Orthorhombic PbCaH4 from first principles

PbCaH4 was modelled from BaCaH4 (Pmn21; itself made from CaH2 by substitution) by replacing Ba by Pb.

Method
PBE: plane-wave DFT (VASP), gave the structure
GLLB-SC: DFT with a model potential (GPAW), at the PBE geometry
SevenNet-l3i5: machine-learned potential, relaxed for itself

Computing times, on virtual CPUs of a shared server
Method | k-points | One run
PBE (VASP) | 6×4×3 | not given
GLLB-SC (GPAW) | 6×4×3 | 2.1 min on 2 CPUs
SevenNet-l3i5 | n/a | 1.1 s on 1 CPU
One run is the wall time to compute the 12-atom cell from scratch, at fixed geometry with those k-points, plus any analysis of its bands, orbitals and charges, which differs between methods.

Spin-orbit coupling is left out of the properties listed below, though the crystal holds Pb.

Properties
Method | Band gap (eV) | Formation energy (eV/atom) | Volume per atom (Å³)
PBE | 0.04 | −0.032 | 13.17
GLLB-SC | 0.84 | n/a | n/a
SevenNet-l3i5 | n/a | −0.009 | 13.22

The hybrid HSE06@PBE in the program GPAW has no result, as it needs a gap in the underlying bands, and they have none.

Stability
At 0 K, SevenNet-l3i5 finds it unstable against strain.

Structure
The crystal is orthorhombic (Pmn21). Its primitive cell in POSCAR format:
PbCaH4
1.0
3.6533 0 0
0 5.9949 0
0 0 7.2149
H Ca Pb
8 2 2
Direct
0.5 0.3209 0.8147
0 0.2359 0.1528
0.5 0.7641 0.6528
0 0.6791 0.3147
0 0.1062 0.559
0.5 0.3907 0.4381
0 0.6093 0.9381
0.5 0.8938 0.059
0 0.491 0.6239
0.5 0.509 0.1239
0.5 0.0038 0.4115
0 0.9962 0.9115